Relaxed structures: AuAg4

Films of AuAg4 were cut with (001) or (101) faces. Each has the bulk's composition, and bare surfaces. Indices refer to the conventional cell of the ordered crystal (I4/mmm). On the cubic axes of the simpler crystal in which Ag and Au aren't told apart, (001) is of the type {100} and (101) is of the type {551}. The in-plane lattice was held at the bulk's, and all atoms relaxed.

The (001) surface of AuAg4 (I4/mmm), 10.3 Å film, relaxed in r2SCAN:
5
Lattice="2.883 0 0 0 2.883 0 0 0 21.2199" pbc="T T F"
Ag 1.441 1.441 6.501
Ag 0 0 8.517
Au 1.441 1.441 10.61
Ag 0 0 12.702
Ag 1.441 1.441 14.718

The (001) surface of AuAg4 (I4/mmm), 10.3 Å film, relaxed in PBEsol:
5
Lattice="2.8517 0 0 0 2.8517 0 0 0 21.2199" pbc="T T F"
Ag 1.426 1.426 6.552
Ag 0 0 8.544
Au 1.426 1.426 10.61
Ag 0 0 12.676
Ag 1.426 1.426 14.668

The (101) surface of AuAg4 (I4/mmm), 8.5 Å film, relaxed in r2SCAN:
15
Lattice="2.883 0 0 -1.4415 10.5127 0 0 0 20.905" pbc="T T F"
Ag 1.441 1.827 6.581
Ag 1.441 5.976 7.145
Au 1.441 10.12 7.544
Ag 0 3.731 8.122
Ag 0 7.916 8.647
Ag 1.441 1.464 9.369
Ag 1.441 5.595 9.904
Au 1.441 9.717 10.453
Ag 0 3.327 11.001
Ag 0 7.458 11.536
Ag 1.441 1.006 12.258
Ag 1.441 5.191 12.783
Au 1.441 9.314 13.361
Ag 0 2.946 13.76
Ag 0 7.095 14.324

The (101) surface of AuAg4 (I4/mmm), 8.5 Å film, relaxed in PBEsol:
15
Lattice="2.8517 0 0 -1.4259 10.3647 0 0 0 20.905" pbc="T T F"
Ag 1.426 1.805 6.617
Ag 1.426 5.889 7.164
Au 1.426 9.984 7.602
Ag 0 3.68 8.153
Ag 0 7.792 8.671
Ag 1.426 1.454 9.38
Ag 1.426 5.513 9.899
Au 1.426 9.581 10.453
Ag 0 3.284 11.006
Ag 0 7.343 11.525
Ag 1.426 1.005 12.234
Ag 1.426 5.117 12.752
Au 1.426 9.177 13.303
Ag 0 2.908 13.741
Ag 0 6.991 14.288
